Relaxed structures: ZrPd3

Films of ZrPd3 with (100) faces were cut to different thicknesses. Each has the bulk's composition, and bare surfaces. The in-plane lattice was held at the bulk's, and all atoms relaxed.

ZrPd3 (I4/mmm), relaxed in SOGGA (VASP):
{"group": "I4/mmm", "cell": {"a": 3.953, "c": 7.984}, "sites": [["Pd", "2b", 0, 0, 0.5], ["Pd", "4d", 0, 0.5, 0.25], ["Zr", "2a", 0, 0, 0]]}

ZrPd3 (I4/mmm), relaxed in LDA (SIESTA):
{"group": "I4/mmm", "cell": {"a": 3.933, "c": 7.94}, "sites": [["Pd", "2b", 0, 0, 0.5], ["Pd", "4d", 0, 0.5, 0.25], ["Zr", "2a", 0, 0, 0]]}

The (100) surface of ZrPd3 (I4/mmm), 4.0 Å film, relaxed in r2SCAN (VASP):
8
Lattice="8.076 0 0 0 4.0006 0 0 0 14.9832" pbc="T T F"
Pd 2.085 0 6.495
Pd 5.991 0 6.495
Pd 0 2 6.478
Zr 4.038 2 6.749
Zr 0 0 8.234
Pd 4.038 0 8.505
Pd 1.953 2 8.488
Pd 6.124 2 8.488

The (100) surface of ZrPd3 (I4/mmm), 4.0 Å film, relaxed in PBEsol (Quantum ESPRESSO):
8
Lattice="8.0146 0 0 0 3.968 0 0 0 14.9832" pbc="T T F"
Pd 2.052 0 6.505
Pd 5.963 0 6.505
Pd 0 1.984 6.503
Zr 4.007 1.984 6.734
Zr 0 0 8.25
Pd 4.007 0 8.48
Pd 1.956 1.984 8.478
Pd 6.059 1.984 8.478

The (100) surface of ZrPd3 (I4/mmm), 4.0 Å film, relaxed in SOGGA (VASP):
8
Lattice="7.9844 0 0 0 3.9529 0 0 0 14.9832" pbc="T T F"
Pd 2.029 0 6.515
Pd 5.956 0 6.515
Pd 0 1.976 6.527
Zr 3.992 1.976 6.707
Zr 0 0 8.276
Pd 3.992 0 8.456
Pd 1.963 1.976 8.468
Pd 6.021 1.976 8.468

The (100) surface of ZrPd3 (I4/mmm), 4.0 Å film, relaxed in LDA (SIESTA):
8
Lattice="7.9402 0 0 0 3.9329 0 0 0 14.9832" pbc="T T F"
Pd 2.024 0 6.518
Pd 5.916 0 6.518
Pd 0 1.966 6.527
Zr 3.97 1.966 6.71
Zr 0 0 8.274
Pd 3.97 0 8.456
Pd 1.946 1.966 8.465
Pd 5.994 1.966 8.465

The (100) surface of ZrPd3 (I4/mmm), 5.9 Å film, relaxed in r2SCAN (VASP):
12
Lattice="8.076 0 0 0 4.0006 0 0 0 16.9664" pbc="T T F"
Pd 2.102 0 6.512
Pd 5.974 0 6.512
Pd 0 2 6.54
Zr 4.038 2 6.587
Zr 0 0 8.483
Pd 4.038 0 8.483
Pd 2.072 2 8.483
Pd 6.004 2 8.483
Pd 0 2 10.427
Zr 4.038 2 10.38
Pd 2.102 0 10.455
Pd 5.974 0 10.455

The (100) surface of ZrPd3 (I4/mmm), 5.9 Å film, relaxed in PBEsol (Quantum ESPRESSO):
12
Lattice="8.0146 0 0 0 3.968 0 0 0 16.9664" pbc="T T F"
Pd 2.074 0 6.535
Pd 5.941 0 6.535
Pd 0 1.984 6.556
Zr 4.007 1.984 6.591
Zr 0 0 8.483
Pd 4.007 0 8.483
Pd 2.061 1.984 8.483
Pd 5.953 1.984 8.483
Pd 2.074 0 10.431
Pd 5.941 0 10.431
Pd 0 1.984 10.41
Zr 4.007 1.984 10.376

The (100) surface of ZrPd3 (I4/mmm), 5.9 Å film, relaxed in SOGGA (VASP):
12
Lattice="7.9844 0 0 0 3.9529 0 0 0 16.9664" pbc="T T F"
Pd 2.06 0 6.55
Pd 5.925 0 6.55
Pd 0 1.976 6.561
Zr 3.992 1.976 6.591
Zr 0 0 8.483
Pd 3.992 0 8.483
Pd 2.055 1.976 8.483
Pd 5.929 1.976 8.483
Pd 2.06 0 10.417
Pd 5.925 0 10.417
Pd 0 1.976 10.406
Zr 3.992 1.976 10.376

The (100) surface of ZrPd3 (I4/mmm), 5.9 Å film, relaxed in LDA (SIESTA):
12
Lattice="7.9402 0 0 0 3.9329 0 0 0 16.9664" pbc="T T F"
Pd 2.05 0 6.562
Pd 5.89 0 6.562
Pd 0 1.966 6.575
Zr 3.97 1.966 6.595
Zr 0 0 8.483
Pd 3.97 0 8.483
Pd 2.045 1.966 8.483
Pd 5.895 1.966 8.483
Pd 2.05 0 10.405
Pd 5.89 0 10.405
Pd 0 1.966 10.391
Zr 3.97 1.966 10.371

The (100) surface of ZrPd3 (I4/mmm), 7.9 Å film, relaxed in r2SCAN (VASP):
16
Lattice="8.076 0 0 0 4.0006 0 0 0 18.9497" pbc="T T F"
Pd 2.106 0 6.505
Pd 5.97 0 6.505
Pd 0 2 6.493
Zr 4.038 2 6.64
Zr 0 0 8.404
Pd 4.038 0 8.481
Pd 2.042 2 8.492
Pd 6.034 2 8.492
Pd 1.996 0 10.457
Pd 6.08 0 10.457
Pd 0 2 10.469
Zr 4.038 2 10.545
Zr 0 0 12.309
Pd 1.932 2 12.445
Pd 6.144 2 12.445
Pd 4.038 0 12.456

The (100) surface of ZrPd3 (I4/mmm), 7.9 Å film, relaxed in PBEsol (Quantum ESPRESSO):
16
Lattice="8.0146 0 0 0 3.968 0 0 0 18.9497" pbc="T T F"
Pd 2.079 0 6.535
Pd 5.936 0 6.535
Pd 0 1.984 6.515
Zr 4.007 1.984 6.65
Zr 0 0 8.412
Pd 4.007 0 8.483
Pd 2.027 1.984 8.501
Pd 5.988 1.984 8.501
Pd 1.981 0 10.449
Pd 6.034 0 10.449
Pd 0 1.984 10.467
Zr 4.007 1.984 10.537
Zr 0 0 12.3
Pd 4.007 0 12.435
Pd 1.929 1.984 12.415
Pd 6.086 1.984 12.415

The (100) surface of ZrPd3 (I4/mmm), 7.9 Å film, relaxed in SOGGA (VASP):
16
Lattice="7.9844 0 0 0 3.9529 0 0 0 18.9497" pbc="T T F"
Pd 0 1.976 6.527
Pd 2.062 0 6.553
Pd 5.922 0 6.553
Zr 3.992 1.976 6.65
Zr 0 0 8.425
Pd 3.992 0 8.481
Pd 2.02 1.976 8.504
Pd 5.965 1.976 8.504
Pd 1.973 0 10.445
Pd 6.012 0 10.445
Pd 0 1.976 10.469
Zr 3.992 1.976 10.524
Zr 0 0 12.3
Pd 3.992 0 12.423
Pd 1.93 1.976 12.396
Pd 6.055 1.976 12.396

The (100) surface of ZrPd3 (I4/mmm), 7.9 Å film, relaxed in LDA (SIESTA):
16
Lattice="7.9402 0 0 0 3.9329 0 0 0 18.9497" pbc="T T F"
Pd 0 1.966 6.545
Pd 2.056 0 6.569
Pd 5.885 0 6.569
Zr 3.97 1.966 6.66
Zr 0 0 8.428
Pd 3.97 0 8.492
Pd 2.01 1.966 8.513
Pd 5.931 1.966 8.513
Pd 1.96 0 10.437
Pd 5.98 0 10.437
Pd 0 1.966 10.458
Zr 3.97 1.966 10.522
Zr 0 0 12.29
Pd 3.97 0 12.405
Pd 1.915 1.966 12.38
Pd 6.026 1.966 12.38
